Relaxed structures: MgCdZn2O4

In MgCdZn2O4, every O atom was replaced by S, Se or Te. Each began in the structure of MgCdZn2O4, and the atoms and the lattice relaxed within its symmetry.

MgCdZn2O4 (P3m1), relaxed in r2SCAN:
{"group": "P3m1", "cell": {"a": 3.313, "c": 10.805}, "sites": [["Cd", "1b", "1/3", "2/3", 0.0056], ["Mg", "1b", "1/3", "2/3", 0.4984], ["O", "1b", "1/3", "2/3", 0.2108], ["O", "1b", "1/3", "2/3", 0.6805], ["O", "1c", "2/3", "1/3", 0.4468], ["O", "1c", "2/3", "1/3", 0.9169], ["Zn", "1c", "2/3", "1/3", 0.2651], ["Zn", "1c", "2/3", "1/3", 0.7365]]}

MgCdZn2O4 (P3m1), relaxed in r2SCAN+D3(BJ):
{"group": "P3m1", "cell": {"a": 3.3, "c": 10.773}, "sites": [["Cd", "1b", "1/3", "2/3", 0.006], ["Mg", "1b", "1/3", "2/3", 0.4984], ["O", "1b", "1/3", "2/3", 0.2109], ["O", "1b", "1/3", "2/3", 0.6804], ["O", "1c", "2/3", "1/3", 0.4469], ["O", "1c", "2/3", "1/3", 0.9166], ["Zn", "1c", "2/3", "1/3", 0.2652], ["Zn", "1c", "2/3", "1/3", 0.7363]]}

MgCdZn2S4 (P3m1), relaxed in r2SCAN:
{"group": "P3m1", "cell": {"a": 3.937, "c": 12.965}, "sites": [["Cd", "1b", "1/3", "2/3", 0.0047], ["Mg", "1b", "1/3", "2/3", 0.5007], ["S", "1b", "1/3", "2/3", 0.2004], ["S", "1b", "1/3", "2/3", 0.6901], ["S", "1c", "2/3", "1/3", 0.4364], ["S", "1c", "2/3", "1/3", 0.9258], ["Zn", "1c", "2/3", "1/3", 0.2564], ["Zn", "1c", "2/3", "1/3", 0.7462]]}

MgCdZn2S4 (P3m1), relaxed in r2SCAN+D3(BJ):
{"group": "P3m1", "cell": {"a": 3.914, "c": 12.908}, "sites": [["Cd", "1b", "1/3", "2/3", 0.005], ["Mg", "1b", "1/3", "2/3", 0.5008], ["S", "1b", "1/3", "2/3", 0.2004], ["S", "1b", "1/3", "2/3", 0.69], ["S", "1c", "2/3", "1/3", 0.4364], ["S", "1c", "2/3", "1/3", 0.9255], ["Zn", "1c", "2/3", "1/3", 0.2564], ["Zn", "1c", "2/3", "1/3", 0.746]]}

MgCdZn2Se4 (P3m1), relaxed in r2SCAN:
{"group": "P3m1", "cell": {"a": 4.128, "c": 13.614}, "sites": [["Cd", "1b", "1/3", "2/3", 0.0046], ["Mg", "1b", "1/3", "2/3", 0.5009], ["Se", "1b", "1/3", "2/3", 0.1991], ["Se", "1b", "1/3", "2/3", 0.6907], ["Se", "1c", "2/3", "1/3", 0.4357], ["Se", "1c", "2/3", "1/3", 0.9272], ["Zn", "1c", "2/3", "1/3", 0.2554], ["Zn", "1c", "2/3", "1/3", 0.7472]]}

MgCdZn2Se4 (P3m1), relaxed in r2SCAN+D3(BJ):
{"group": "P3m1", "cell": {"a": 4.103, "c": 13.549}, "sites": [["Cd", "1b", "1/3", "2/3", 0.0049], ["Mg", "1b", "1/3", "2/3", 0.5011], ["Se", "1b", "1/3", "2/3", 0.1992], ["Se", "1b", "1/3", "2/3", 0.6905], ["Se", "1c", "2/3", "1/3", 0.4357], ["Se", "1c", "2/3", "1/3", 0.9269], ["Zn", "1c", "2/3", "1/3", 0.2553], ["Zn", "1c", "2/3", "1/3", 0.747]]}

MgCdZn2Te4 (P3m1), relaxed in r2SCAN:
{"group": "P3m1", "cell": {"a": 4.447, "c": 14.722}, "sites": [["Cd", "1b", "1/3", "2/3", 0.0043], ["Mg", "1b", "1/3", "2/3", 0.502], ["Te", "1b", "1/3", "2/3", 0.1964], ["Te", "1b", "1/3", "2/3", 0.6926], ["Te", "1c", "2/3", "1/3", 0.4333], ["Te", "1c", "2/3", "1/3", 0.9296], ["Zn", "1c", "2/3", "1/3", 0.2529], ["Zn", "1c", "2/3", "1/3", 0.7496]]}

MgCdZn2Te4 (P3m1), relaxed in PBEsol:
{"group": "P3m1", "cell": {"a": 4.411, "c": 14.614}, "sites": [["Cd", "1b", "1/3", "2/3", 0.0044], ["Mg", "1b", "1/3", "2/3", 0.5025], ["Te", "1b", "1/3", "2/3", 0.1959], ["Te", "1b", "1/3", "2/3", 0.6938], ["Te", "1c", "2/3", "1/3", 0.432], ["Te", "1c", "2/3", "1/3", 0.9301], ["Zn", "1c", "2/3", "1/3", 0.2517], ["Zn", "1c", "2/3", "1/3", 0.7501]]}

MgCdZn2Te4 (P3m1), relaxed in r2SCAN+D3(BJ):
{"group": "P3m1", "cell": {"a": 4.417, "c": 14.644}, "sites": [["Cd", "1b", "1/3", "2/3", 0.0046], ["Mg", "1b", "1/3", "2/3", 0.5022], ["Te", "1b", "1/3", "2/3", 0.1965], ["Te", "1b", "1/3", "2/3", 0.6925], ["Te", "1c", "2/3", "1/3", 0.4332], ["Te", "1c", "2/3", "1/3", 0.9293], ["Zn", "1c", "2/3", "1/3", 0.2528], ["Zn", "1c", "2/3", "1/3", 0.7494]]}
